Computed properties of MgPbGe2N4 (Cm)

MgPbGe2N4 was modelled from MgSnGe2N4 (Cm; itself made from SnGeN2 by substitution) by replacing Sn by Pb.

Method
We optimised the atoms and lattice with plane-wave PBE in VASP, keeping the symmetry. For comparison we relaxed it with the machine-learned potential PET-OMat-S.

Computing times, on virtual CPUs of a shared server
Method | k-points | One run
PBE (VASP) | 8×8×9 | 4.1 min on 2 CPUs
PET-OMat-S | n/a | under 1 s on 1 CPU
One run is the wall time to compute the 8-atom cell from scratch, at fixed geometry with those k-points, plus any analysis of its bands, orbitals and charges, which differs between methods.

A machine-learned potential finds that this structure, once disturbed, distorts and gains at least 42 meV per atom. Spin-orbit coupling is left out of the properties listed below, though the crystal holds Pb. In PBE, the conduction edge lies off the points of symmetry and was only roughly located, which at times puts the electron mass 10% or more off.

Structure
The crystal is monoclinic, Cm (No. 8), with a = 9.289 Å, b = 5.672 Å, c = 5.262 Å, β = 124.0°. Its sites are N 2a (0.594, 0, 0.249), 2a (0.389, 0, 0.540), 4b (0.243, 0.249, 0.889); Mg 2a (0.173, 0, 0.100); Ge 2a (0.614, 0, 0.621), 2a (0.375, 0, 0.874); Pb 2a (0.870, 0, 0.338). Mg has 3 N at 2.05 to 2.11 Å; Ge has 4 N at 1.84 to 1.90 Å; Pb has 3 N at 2.34 to 2.42 Å.

Properties
Property | PBE | PET-OMat-S
Band gap (eV) | 1.26 | n/a
Formation energy (eV/atom) | −0.012 | −0.067
Volume per atom (Å³) | 14.37 | 14.38
Harmonic-mean electron mass (m_e) | 0.613 | n/a

In PBE the gap is indirect; the valence edge is mainly N p.

Stability
At 0 K, PET-OMat-S finds it unstable, with imaginary vibration at the zone centre (down to 170i cm⁻¹).